Crystal record: Au7Pd2In2 (C2/m)

This crystal was derived from Au7Ag2In2 (C2/m) by replacing Ag by Pd.

VASP relaxed the cell in r2SCAN, with PBE PAW potentials (Pd, In_d, Au), a 500 eV cutoff, Gaussian smearing of 0.1 eV. A copy was also relaxed with PBEsol (GPAW).

Computing times, on virtual CPUs of a shared Intel Xeon server
Method | k-points | One run
r2SCAN (VASP) | 5×5×7 | not given
r2SCAN (GPAW) | 5×5×7 | 9.5 min on 8 CPUs
PBEsol (GPAW) | 5×5×7 | 4 min on 8 CPUs
MVS (VASP) | 5×5×7 | not given
One run is the wall time to compute the 11-atom cell from scratch, at fixed geometry with those k-points, plus any analysis of its bands, orbitals and charges, which differs between methods.

A machine-learned potential finds that this structure, once disturbed, distorts and gains at least 77 meV per atom. The density of states is a broadened average over interpolated bands, and can be 20% or more from the value at the Fermi level itself.

The crystal is monoclinic (C2/m). Its primitive cell in fractional coordinates:
a, b, c = 6.621, 6.621, 5.361 Å; α, β, γ = 108.14°, 108.14°, 95.91°
Pd 0.8553 0.1447 0
Pd 0.1447 0.8553 0
In 0.3528 0.3528 0.6091
In 0.6472 0.6472 0.3909
Au 0 0 0.5
Au 0.2936 0.2936 0.0627
Au 0.7064 0.7064 0.9373
Au 0.937 0.4206 0.6906
Au 0.063 0.5794 0.3094
Au 0.5794 0.063 0.3094
Au 0.4206 0.937 0.6906

Property | Method and value
Formation energy (eV/atom) | r2SCAN gives −0.085, PBEsol gives −0.050
Volume per atom (Å³) | r2SCAN gives 18.82, PBEsol gives 18.39
Density of states within 0.4 eV of E_F (states/eV per atom) | r2SCAN gives 0.37, PBEsol gives 0.39

It has no band gap in r2SCAN. The machine-learned potential MACE-MPA-0 has no result, as it relaxes the crystal to another structure.